La2PtPdAsP (Cm)

La2PtPdAsP was derived from La2PtPdP2 (P-6m2) by replacing 50% of the P by As in an ordered pattern.

Method
r2SCAN: meta-GGA DFT (VASP), gave the structure
PBEsol: plane-wave DFT (VASP), relaxed for itself
MACE-MPA-0: machine-learned potential, relaxed for itself
TM: meta-GGA DFT (VASP), at the r2SCAN geometry

Computing times, on virtual CPUs of a shared Intel Xeon server
Method | k-points | One run
r2SCAN (VASP) | 8×8×8 | 10 min on 16 CPUs
PBEsol (VASP) | 8×8×8 | 4.4 min on 16 CPUs
TM (VASP) | 8×8×8 | 42 min on 16 CPUs
HSE06 (VASP) | 4×4×4 | 53 min on 16 CPUs
MACE-MPA-0 | n/a | under 1 s on 1 CPU
One run is the wall time to compute the 12-atom cell from scratch, at fixed geometry with those k-points, plus any analysis of its bands, orbitals and charges, which differs between methods.

The formation energy's elemental references include orthorhombic P. TM is Tao and Mo's meta-GGA, which comes from an expansion of the density matrix. The density of states is a broadened average over interpolated bands, and can be 20% or more from the value at the Fermi level itself.

Structure
The crystal is monoclinic (Cm). Its primitive cell in POSCAR format:
La2PtPdAsP
1.0
-4.3093 0 0
0 7.4937 -0.0011
2.1547 -3.7456 -8.1118
P As Pd La Pt
2 2 2 4 2
Direct
0.75 0.0798 0.5001
0.5001 0.1698 0.0001
0.2508 0.5861 0.5016
0.9998 0.665 0.9997
0.0008 0.3246 0.0016
0.4993 0.845 0.9986
0.8763 0.8816 0.7526
0.3741 0.3692 0.7483
0.6247 0.6243 0.2494
0.1249 0.1253 0.2498
0.249 0.9276 0.498
0.7501 0.4017 0.5003

Properties
Property | r2SCAN | PBEsol | MACE-MPA-0 | TM
Formation energy (eV/atom) | −1.480 | −1.332 | −1.328 | n/a
Volume per atom (Å³) | 21.83 | 21.13 | 22.08 | n/a
Bulk modulus (GPa) | n/a | n/a | 99 | n/a
Density of states within 0.4 eV of E_F (states/eV per atom) | 0.32 | 0.39 | n/a | 0.41

It has no band gap in r2SCAN.

Stability
At 0 K, MACE-MPA-0 finds no imaginary vibration in a supercell of 24 atoms.